Relaxed structures: Mo3WO12

Biaxial strain was applied to Mo3WO12 in the (001) plane. Positive strain is tensile. Indices refer to the conventional cell of the ordered crystal (P1). The atoms and the rest of the lattice relaxed, so that the only stress is the imposed one.

Mo3WO12 (P1), relaxed in vdW-DF2 (VASP):
16
Lattice="5.4054 0.0025 0.01 0.0009 5.2769 0.0007 -0.0358 0.0147 7.946" pbc="T T T"
O 4.106 1.721 0.034
O 2.502 0.177 1.678
Mo 1.313 4.098 1.661
O 5.171 5.051 1.678
Mo 4.075 1.456 2.335
O 0.214 2.408 2.298
O 2.883 2.812 2.294
O 1.282 4.362 3.931
O 3.985 0.91 4.002
W 1.342 3.875 5.649
O 0.127 2.488 5.663
O 2.878 2.838 5.668
O 2.487 0.204 6.27
Mo 4.008 1.239 6.299
O 5.226 5.142 6.273
O 1.362 3.575 7.92

Mo3WO12 (P1), relaxed in r2SCAN+SOC (our DFT code):
16
Lattice="5.2753 0.0021 0.0102 0.0006 5.1417 0.0003 -0.0343 0.0138 7.79" pbc="T T T"
O 4.01 1.682 0.043
O 2.441 0.175 1.644
Mo 1.28 3.982 1.615
O 5.032 4.909 1.644
Mo 3.978 1.407 2.302
O 0.224 2.334 2.253
O 2.817 2.743 2.252
O 1.248 4.253 3.848
O 3.887 0.881 3.936
W 1.312 3.784 5.523
O 0.132 2.421 5.55
O 2.822 2.782 5.555
O 2.409 0.212 6.147
Mo 3.911 1.214 6.187
O 5.096 5.002 6.152
O 1.333 3.478 7.754

Mo3WO12 (P1), relaxed in HISS+SOC (our DFT code):
16
Lattice="5.2942 -0.0013 0.0062 -0.0029 5.2681 0.0014 -0.0403 0.0158 7.7481" pbc="T T T"
O 3.979 1.518 0.021
Mo 1.293 4.141 1.651
O 2.562 0.055 1.755
O 5.179 5.158 1.756
O 0.092 2.522 2.115
O 2.714 2.686 2.114
Mo 3.976 1.502 2.244
O 1.294 4.166 3.84
O 3.946 1.098 3.893
W 1.292 3.816 5.535
O 2.633 2.657 5.647
O 5.234 2.664 5.648
O -0.012 0.039 5.988
O 2.605 0.032 5.991
Mo 3.941 1.177 6.114
O 1.283 3.758 7.732

Mo3WO12 (P1), -3% biaxial strain in the (001) plane, relaxed in r2SCAN (our DFT code) (doubtful: two programs disagree under PBEsol):
16
Lattice="5.1177 0.0023 0.0161 0.0007 4.9888 -0.0004 -0.0242 0.0124 7.9349" pbc="T T T"
O 3.931 1.714 0.052
O 2.309 0.233 1.636
Mo 1.25 3.784 1.596
O 4.799 4.666 1.651
O 0.304 2.167 2.325
O 2.796 2.724 2.338
Mo 3.856 1.285 2.397
O 1.174 4.203 3.914
O 3.735 0.785 4.024
O 0.227 2.258 5.614
O 2.848 2.817 5.629
W 1.274 3.747 5.577
O 2.245 0.322 6.296
O 4.862 4.766 6.31
Mo 3.805 1.256 6.353
O 1.342 3.301 7.892

Mo3WO12 (P1), -3% biaxial strain in the (001) plane, relaxed in PBEsol (our DFT code) (doubtful: two programs disagree under PBEsol):
16
Lattice="5.1675 0 0.0155 -0.0015 5.0906 -0.0005 -0.0248 0.0125 7.8728" pbc="T T T"
O 3.942 1.626 0.059
Mo 1.255 3.896 1.626
O 2.348 0.22 1.698
O 4.869 4.802 1.711
O 0.282 2.254 2.234
O 2.807 2.764 2.242
Mo 3.895 1.347 2.334
O 1.216 4.172 3.877
O 3.798 0.916 3.995
O 0.208 2.32 5.643
W 1.289 3.789 5.576
O 2.849 2.829 5.659
O 2.29 0.287 6.175
O 4.92 4.876 6.185
Mo 3.84 1.245 6.263
O 1.321 3.483 7.824

Mo3WO12 (P1), -3% biaxial strain in the (001) plane, relaxed in r2SCAN+SOC (our DFT code):
16
Lattice="5.117 0.0021 0.0156 0.0006 4.9878 -0.0007 -0.0248 0.0118 7.9336" pbc="T T T"
O 3.93 1.713 0.051
O 2.308 0.233 1.636
Mo 1.249 3.783 1.595
O 4.797 4.665 1.649
O 0.304 2.167 2.324
O 2.796 2.724 2.338
Mo 3.855 1.285 2.397
O 1.173 4.202 3.913
O 3.734 0.785 4.023
O 0.226 2.258 5.613
O 2.845 2.815 5.629
W 1.273 3.746 5.576
O 2.244 0.319 6.294
O 4.862 4.764 6.308
Mo 3.804 1.255 6.351
O 1.341 3.3 7.891

Mo3WO12 (P1), -3% biaxial strain in the (001) plane, relaxed in HSE06 (our DFT code):
16
Lattice="5.1526 -0.0013 0.0154 -0.0028 5.1208 0.0005 -0.0256 0.0142 8.0783" pbc="T T T"
O 3.902 1.573 0.018
Mo 1.248 3.913 1.65
O 2.382 0.14 1.791
O 4.89 4.838 1.799
O 0.247 2.275 2.244
O 2.761 2.698 2.258
Mo 3.886 1.35 2.416
O 1.23 4.137 4.014
O 3.815 0.985 4.063
W 1.286 3.821 5.699
O 0.162 2.415 5.842
O 2.802 2.835 5.854
O 2.317 0.279 6.285
O 4.944 4.984 6.305
Mo 3.825 1.258 6.445
O 1.297 3.568 8.072

Mo3WO12 (P1), -3% biaxial strain in the (001) plane, relaxed in HISS+SOC (our DFT code):
16
Lattice="5.1363 -0.0013 0.0152 -0.0028 5.1135 0.0002 -0.0257 0.0137 7.9329" pbc="T T T"
O 3.888 1.562 0.03
Mo 1.244 3.926 1.631
O 2.375 0.144 1.758
O 4.878 4.841 1.765
O 0.242 2.281 2.202
O 2.751 2.698 2.217
Mo 3.874 1.364 2.363
O 1.226 4.124 3.929
O 3.804 0.989 3.999
W 1.285 3.8 5.608
O 0.155 2.41 5.737
O 2.787 2.817 5.746
O 2.314 0.267 6.172
O 4.932 4.975 6.193
Mo 3.814 1.239 6.321
O 1.293 3.57 7.915

Mo3WO12 (P1), -1.5% biaxial strain in the (001) plane, relaxed in r2SCAN (our DFT code) (doubtful: two programs disagree under PBEsol):
16
Lattice="5.1968 0.0023 0.0138 0.0007 5.0659 0.0001 -0.0286 0.0134 7.866" pbc="T T T"
O 3.97 1.696 0.049
O 2.373 0.202 1.643
Mo 1.264 3.879 1.606
O 4.911 4.782 1.651
O 0.269 2.244 2.288
O 2.809 2.733 2.294
Mo 3.919 1.343 2.351
O 1.213 4.227 3.882
O 3.813 0.835 3.982
O 0.186 2.337 5.586
O 2.845 2.811 5.598
W 1.294 3.77 5.553
O 2.319 0.278 6.222
O 4.974 4.883 6.232
Mo 3.856 1.24 6.274
O 1.337 3.392 7.826

Mo3WO12 (P1), -1.5% biaxial strain in the (001) plane, relaxed in PBEsol (our DFT code) (doubtful: two programs disagree under PBEsol):
16
Lattice="5.2474 0 0.0136 -0.0015 5.1693 -0.0002 -0.0287 0.0131 7.8127" pbc="T T T"
O 3.982 1.611 0.054
Mo 1.274 3.996 1.637
O 2.43 0.178 1.703
O 5 4.939 1.711
O 0.229 2.353 2.203
O 2.802 2.761 2.203
Mo 3.955 1.408 2.291
O 1.254 4.2 3.852
O 3.875 0.964 3.957
O 0.147 2.414 5.619
O 2.827 2.801 5.631
W 1.308 3.809 5.556
O 2.385 0.22 6.113
O 5.054 5.008 6.117
Mo 3.895 1.225 6.192
O 1.32 3.571 7.77

Mo3WO12 (P1), -1.5% biaxial strain in the (001) plane, relaxed in r2SCAN+SOC (our DFT code):
16
Lattice="5.1961 0.0022 0.0134 0.0006 5.0649 -0.0002 -0.0291 0.0129 7.8648" pbc="T T T"
O 3.969 1.696 0.048
O 2.372 0.203 1.643
Mo 1.263 3.878 1.605
O 4.91 4.78 1.65
O 0.269 2.243 2.288
O 2.809 2.733 2.294
Mo 3.918 1.342 2.351
O 1.212 4.226 3.881
O 3.812 0.835 3.982
O 0.185 2.337 5.586
O 2.843 2.809 5.597
W 1.294 3.77 5.552
O 2.319 0.276 6.221
O 4.973 4.881 6.23
Mo 3.856 1.24 6.272
O 1.337 3.391 7.825

Mo3WO12 (P1), -1.5% biaxial strain in the (001) plane, relaxed in HSE06 (our DFT code):
16
Lattice="5.2323 -0.0013 0.0131 -0.0028 5.2 0.001 -0.0301 0.0151 7.9675" pbc="T T T"
O 3.956 1.552 0.022
Mo 1.269 4.016 1.654
O 2.464 0.1 1.781
O 5.024 4.978 1.795
O 0.188 2.377 2.203
O 2.754 2.697 2.197
Mo 3.941 1.412 2.353
O 3.879 1.039 4.006
O 1.271 4.161 3.955
W 1.302 3.839 5.648
O 0.092 2.517 5.777
O 2.769 2.797 5.794
O 2.425 0.203 6.189
O 5.087 5.126 6.19
Mo 3.885 1.236 6.332
O 1.29 3.661 7.957

Mo3WO12 (P1), -1.5% biaxial strain in the (001) plane, relaxed in HISS+SOC (our DFT code):
16
Lattice="5.2157 -0.0013 0.0129 -0.0028 5.1926 0.001 -0.0299 0.0151 7.8477" pbc="T T T"
O 3.94 1.538 0.028
Mo 1.265 4.029 1.641
O 2.458 0.104 1.758
O 5.015 4.984 1.768
O 0.181 2.386 2.165
O 2.743 2.698 2.163
Mo 3.929 1.429 2.309
O 1.266 4.145 3.888
O 3.869 1.046 3.951
W 1.299 3.816 5.575
O 0.085 2.511 5.694
O 2.753 2.778 5.707
O 2.424 0.188 6.092
O 5.075 5.116 6.097
Mo 3.873 1.216 6.227
O 1.288 3.665 7.831

Mo3WO12 (P1), +1.5% biaxial strain in the (001) plane, relaxed in r2SCAN (our DFT code) (doubtful: two programs disagree under PBEsol):
16
Lattice="5.3551 0.0024 0.0056 0.0008 5.2202 0.0009 -0.042 0.0149 7.6948" pbc="T T T"
O 4.052 1.673 0.034
O 2.51 0.158 1.634
Mo 1.3 4.101 1.625
O 5.163 5.056 1.629
Mo 4.035 1.487 2.241
O 0.17 2.441 2.216
O 2.823 2.766 2.21
O 1.282 4.286 3.805
O 3.962 0.924 3.876
O 0.062 2.509 5.493
O 2.779 2.728 5.492
W 1.322 3.784 5.486
O 2.52 0.121 6.061
Mo 3.969 1.174 6.081
O 5.232 5.129 6.061
O 1.33 3.563 7.666

Mo3WO12 (P1), +1.5% biaxial strain in the (001) plane, relaxed in PBEsol (our DFT code) (doubtful: two programs disagree under PBEsol):
16
Lattice="5.4072 0 0.0031 -0.0015 5.3268 0 -0.0457 0.0138 7.595" pbc="T T T"
O 4.065 1.593 0.029
O 2.608 0.124 1.677
Mo 1.322 4.249 1.668
O 5.302 5.284 1.674
O 0.08 2.618 2.117
O 2.776 2.785 2.112
Mo 4.06 1.582 2.15
O 4.025 1.05 3.82
O 1.32 4.269 3.758
O 2.671 2.618 5.487
O 5.352 2.634 5.486
W 1.316 3.789 5.476
Mo 4.023 1.124 5.942
O -0.022 5.304 5.91
O 2.671 5.289 5.912
O 1.31 3.74 7.568

Mo3WO12 (P1), +1.5% biaxial strain in the (001) plane, relaxed in r2SCAN+SOC (our DFT code):
16
Lattice="5.3544 0.0022 0.0053 0.0006 5.2192 0.0006 -0.0424 0.0145 7.6932" pbc="T T T"
O 4.052 1.672 0.034
O 2.509 0.159 1.634
Mo 1.299 4.1 1.625
O 5.161 5.054 1.628
Mo 4.034 1.486 2.241
O 0.171 2.44 2.216
O 2.824 2.766 2.209
O 1.281 4.285 3.804
O 3.961 0.924 3.875
O 0.061 2.509 5.492
O 2.777 2.727 5.491
W 1.321 3.783 5.484
O 2.52 0.12 6.059
Mo 3.968 1.174 6.079
O 5.232 5.127 6.059
O 1.329 3.562 7.664

Mo3WO12 (P1), +1.5% biaxial strain in the (001) plane, relaxed in HSE06 (our DFT code):
16
Lattice="5.3917 -0.0013 0.0106 -0.0029 5.3583 0.0016 -0.0352 0.0163 7.6633" pbc="T T T"
O 4.05 1.504 0.021
Mo 1.322 4.283 1.677
O 2.619 0.076 1.757
O 5.318 5.313 1.762
O 0.053 2.632 2.075
O 2.754 2.753 2.072
Mo 4.046 1.6 2.182
O 4.02 1.155 3.848
O 1.326 4.202 3.806
W 1.32 3.804 5.519
O 2.67 2.662 5.605
O 5.35 2.671 5.606
O 2.672 5.35 5.911
O -0.025 5.36 5.903
Mo 4.018 1.119 6.01
O 1.311 3.861 7.651

Mo3WO12 (P1), +1.5% biaxial strain in the (001) plane, relaxed in HISS+SOC (our DFT code):
16
Lattice="5.3746 -0.0014 0.0107 -0.0029 5.3507 0.0012 -0.0349 0.0158 7.5435" pbc="T T T"
O 4.038 1.5 0.021
O 2.602 0.1 1.727
Mo 1.318 4.308 1.675
O 5.304 5.323 1.734
O 0.051 2.646 2.042
O 2.754 2.773 2.039
Mo 4.034 1.628 2.129
O 1.323 4.197 3.746
O 4.005 1.153 3.786
O 2.661 2.639 5.515
O 5.34 2.643 5.516
W 1.317 3.766 5.456
O 2.665 5.325 5.819
O 5.342 5.328 5.821
Mo 4.005 1.086 5.898
O 1.307 3.855 7.531

Mo3WO12 (P1), +3% biaxial strain in the (001) plane, relaxed in r2SCAN (our DFT code) (doubtful: two programs disagree under PBEsol):
16
Lattice="5.4342 0.0024 -0.0336 0.0008 5.2974 0.0003 -0.0965 0.0144 7.4873" pbc="T T T"
O 4.085 1.673 -0.01
O 5.248 5.195 1.544
O 2.511 0.224 1.573
Mo 1.301 4.269 1.636
Mo 4.087 1.615 2.096
O 2.875 2.87 2.13
O 0.14 2.541 2.154
O 4.02 0.956 3.724
O 1.301 4.33 3.706
O 2.545 2.499 5.325
O 5.258 2.694 5.304
W 1.268 3.728 5.392
Mo 4.02 1.079 5.832
O 0.026 0.048 5.892
O 2.748 5.156 5.872
O 1.273 3.636 7.463

Mo3WO12 (P1), +3% biaxial strain in the (001) plane, relaxed in PBEsol (our DFT code) (doubtful: two programs disagree under PBEsol):
16
Lattice="5.4871 0 0.0004 -0.0016 5.4055 -0.0035 -0.0503 0.0092 7.3188" pbc="T T T"
O 1.382 3.756 0.002
O 5.376 0.003 1.595
O 2.584 0.242 1.593
Mo 1.333 4.45 1.752
Mo 4.126 1.734 1.963
O 2.876 2.941 2.038
O 0.085 2.704 2.051
O 4.068 1.049 3.639
O 1.341 4.359 3.648
O -0.023 2.578 5.255
O 2.696 2.582 5.259
W 1.335 3.699 5.418
Mo 4.077 1.002 5.615
O 2.721 5.293 5.699
O 5.428 5.289 5.69
O 4.079 1.636 7.309

Mo3WO12 (P1), +3% biaxial strain in the (001) plane, relaxed in vdW-DF2 (VASP):
16
Lattice="5.564 0.0025 -0.0313 0.0008 5.4319 0.0002 -0.0946 0.0146 7.6516" pbc="T T T"
O 4.184 1.696 -0.013
O 2.559 0.235 1.618
O 5.377 5.321 1.592
Mo 1.333 4.382 1.687
Mo 4.186 1.66 2.133
O 0.141 2.599 2.191
O 2.958 2.947 2.167
O 4.115 0.998 3.801
O 1.334 4.425 3.79
O 5.401 2.75 5.435
O 2.617 2.571 5.454
W 1.305 3.821 5.524
O 0.013 0.04 6.009
Mo 4.117 1.106 5.95
O 2.813 5.298 5.991
O 1.31 3.743 7.635

Mo3WO12 (P1), +3% biaxial strain in the (001) plane, relaxed in r2SCAN+SOC (our DFT code):
16
Lattice="5.4334 0.0023 -0.0334 0.0007 5.2963 0.0002 -0.0962 0.0143 7.4847" pbc="T T T"
O 4.085 1.671 -0.01
O 5.245 5.192 1.544
O 2.508 0.228 1.572
Mo 1.301 4.269 1.636
Mo 4.087 1.616 2.095
O 2.878 2.873 2.129
O 0.143 2.539 2.154
O 4.018 0.956 3.723
O 1.301 4.328 3.705
O 2.547 2.5 5.324
O 5.26 2.69 5.303
W 1.269 3.726 5.39
Mo 4.019 1.078 5.829
O 0.025 0.045 5.889
O 2.746 5.156 5.87
O 1.273 3.636 7.459

Mo3WO12 (P1), +3% biaxial strain in the (001) plane, relaxed in HSE06 (our DFT code):
16
Lattice="5.4711 -0.0013 0.0023 -0.0029 5.4375 -0.0012 -0.049 0.0128 7.3189" pbc="T T T"
O 1.369 3.863 0.001
O 2.514 0.277 1.643
O 5.328 5.39 1.663
Mo 1.316 4.495 1.752
Mo 4.125 1.768 1.964
O 0.114 2.672 2.006
O 2.928 2.993 1.975
O 4.04 1.144 3.64
O 1.35 4.303 3.645
O -0.001 2.588 5.305
O 2.697 2.62 5.328
W 1.334 3.706 5.416
Mo 4.062 0.988 5.619
O 5.387 5.318 5.631
O 2.708 5.349 5.656
O 4.078 1.556 7.315

Mo3WO12 (P1), +3% biaxial strain in the (001) plane, relaxed in HISS+SOC (our DFT code):
16
Lattice="5.4537 -0.0014 0.0065 -0.0029 5.4298 -0.0023 -0.0436 0.0114 7.2816" pbc="T T T"
O 1.363 3.883 0
O 2.544 0.243 1.659
O 5.351 5.42 1.676
Mo 1.322 4.493 1.762
Mo 4.105 1.771 1.941
O 2.884 2.956 1.949
O 0.078 2.707 1.969
O 4.04 1.169 3.624
O 1.349 4.275 3.63
O -0.012 2.597 5.299
O 2.671 2.595 5.319
W 1.331 3.691 5.407
Mo 4.057 0.977 5.578
O 2.724 5.322 5.604
O 5.386 5.323 5.589
O 4.061 1.527 7.279

Mo3WO12 (P1), +3% biaxial strain in the (001) plane, other dimensions held, relaxed in r2SCAN (our DFT code) (doubtful: two programs disagree under PBEsol):
16
Lattice="5.4343 0.0024 0.011 0.0008 5.2974 0.0007 -0.0352 0.0147 7.7925" pbc="T T T"
O 4.071 1.591 0.022
O 0.02 0.025 1.717
Mo 1.359 4.177 1.663
O 2.749 5.261 1.726
O 2.668 2.61 2.176
O 5.396 2.674 2.177
Mo 4.06 1.526 2.256
O 4.067 1.046 3.918
O 1.341 4.248 3.871
O 2.69 2.649 5.638
O 5.387 2.674 5.645
W 1.331 3.818 5.573
O -0.008 0.026 6.065
Mo 4.049 1.167 6.144
O 2.696 5.302 6.066
O 1.322 3.721 7.775

Mo3WO12 (P1), +3% biaxial strain in the (001) plane, other dimensions held, relaxed in PBEsol (our DFT code) (doubtful: two programs disagree under PBEsol):
16
Lattice="5.4871 0 0.0001 -0.0016 5.4055 0 -0.051 0.0141 7.7347" pbc="T T T"
O 4.119 1.397 0.011
Mo 1.356 4.326 1.727
O -0.013 0.019 1.857
O 2.71 0.038 1.863
O -0.014 2.72 1.998
O 2.751 2.74 1.993
Mo 4.103 1.623 2.154
O 1.342 4.119 3.844
O 4.093 1.292 3.874
W 1.332 3.825 5.603
O 2.697 2.674 5.742
O 5.448 2.681 5.737
O 2.717 5.382 5.866
O 5.441 5.389 5.87
Mo 4.077 1.117 6.02
O 1.317 4.014 7.719

Mo3WO12 (P1), +3% biaxial strain in the (001) plane, other dimensions held, relaxed in r2SCAN+SOC (our DFT code):
16
Lattice="5.4335 0.0023 0.0106 0.0006 5.2963 0.0002 -0.0357 0.0141 7.7903" pbc="T T T"
O 4.072 1.588 0.022
O 0.021 0.027 1.72
Mo 1.359 4.176 1.664
O 2.75 5.259 1.726
O 2.666 2.608 2.172
O 5.394 2.675 2.175
Mo 4.059 1.526 2.254
O 4.064 1.049 3.917
O 1.342 4.244 3.87
O 2.688 2.648 5.64
O 5.386 2.673 5.643
W 1.33 3.816 5.572
O -0.008 0.025 6.06
Mo 4.049 1.166 6.141
O 2.695 5.299 6.063
O 1.319 3.722 7.772

Mo3WO12 (P1), +3% biaxial strain in the (001) plane, other dimensions held, relaxed in HSE06 (our DFT code):
16
Lattice="5.4714 -0.0014 0.0032 -0.0029 5.4375 0.0015 -0.0466 0.0163 7.8491" pbc="T T T"
O 1.362 4.054 0.015
Mo 1.354 4.347 1.728
O 0.006 5.43 1.9
O 2.707 5.425 1.907
O 2.738 2.705 2.011
O 5.44 2.708 2.017
Mo 4.09 1.627 2.211
O 4.084 1.331 3.906
O 1.339 4.117 3.93
W 1.332 3.855 5.663
O -0.031 2.734 5.839
O 2.687 2.729 5.844
O 2.718 0.017 5.943
O 5.422 0.021 5.948
Mo 4.069 1.128 6.135
O 4.06 1.39 7.832

Mo3WO12 (P1), +3% biaxial strain in the (001) plane, other dimensions held, relaxed in HISS+SOC (our DFT code):
16
Lattice="5.454 -0.0014 0.0078 -0.003 5.4298 0.0014 -0.0398 0.0161 7.7364" pbc="T T T"
O 1.36 4.061 0.01
Mo 1.352 4.362 1.724
O 0.016 0.007 1.881
O 2.695 5.431 1.889
O 2.736 2.715 1.976
O 5.419 2.719 1.981
Mo 4.078 1.646 2.166
O 4.072 1.341 3.857
O 1.339 4.099 3.869
W 1.333 3.828 5.603
O -0.022 2.715 5.765
O 2.683 2.713 5.771
O 2.713 5.436 5.852
O 5.401 5.436 5.858
Mo 4.06 1.104 6.035
O 4.052 1.374 7.728
